Orthorhombic B3AlNAs3 from first principles

B3AlNAs3 was built from Ga3AlNP3 (Amm2; itself made from GaP by substitution) by replacing Ga by B, then replacing P by As.

We optimised the atoms and lattice with plane-wave r2SCAN in VASP, keeping the symmetry. We then ran G0W0@HSE06 (VASP) on the result. For comparison we relaxed it with PBEsol (VASP).

Computing times, on virtual CPUs of a shared Intel Xeon server
Method | k-points | One run
r2SCAN (VASP) | 8×5×5 | not given
PBEsol (VASP) | 8×5×5 | not given
SCAN (GPAW) | 8×5×5 | 4.1 min on 2 CPUs
MGGAC (VASP) | 8×5×5 | not given
r2SCANh (VASP) | 5×3×3 | not given
HSE06 (VASP) | 5×3×3 | not given
G0W0@HSE06 (VASP) | 6×3×3 | not given
evGW0@r2SCAN (VASP) | 4×3×3 | not given
One run is the wall time to compute the 8-atom cell from scratch, at fixed geometry with those k-points, plus any analysis of its bands, orbitals and charges, which differs between methods. Semilocal runs correct the energies, forces and stresses of r2SCANh (VASP) and HSE06 (VASP) for a coarse k-mesh, and a single run's time leaves them out.

The G0W0@HSE06 gap is rough, as its basis and k-mesh aren't fully converged.

data_B3AlNAs3
_symmetry_space_group_name_H-M 'Amm2'
_symmetry_Int_Tables_number 38
_cell_length_a 3.328
_cell_length_b 6.669
_cell_length_c 9.538
_cell_angle_alpha 90
_cell_angle_beta 90
_cell_angle_gamma 90
loop_
_atom_site_label
_atom_site_fract_x
_atom_site_fract_y
_atom_site_fract_z
N1 0.5 0 0.3551
Al1 0 0 0.463
As1 0 0.2357 0.1352
As2 0.5 0 0.8805
B1 0 0 0.0046
B2 0.5 0.2106 0.2632

At 0 K, PBEsol finds no imaginary vibration at the zone centre.

Property | r2SCAN | G0W0@HSE06 | PBEsol
Band gap (eV) | 0.20 | 1.01 | 0.00
Formation energy (eV/atom) | −0.234 | n/a | −0.165
Volume per atom (Å³) | 13.23 | n/a | 13.16
Bulk modulus (GPa) | 141 | n/a | 138
Shear modulus (GPa) | 113 | n/a | 101
Debye temperature from elasticity (K) | 683 | n/a | 647

The r2SCAN gap is so narrow that the bands may be crossed or inverted. The self-consistent evGW0@r2SCAN in the program VASP gives a band gap of 0.81 eV. The machine-learned potential MACE-MPA-0 disagrees on the shear modulus, giving 60 GPa.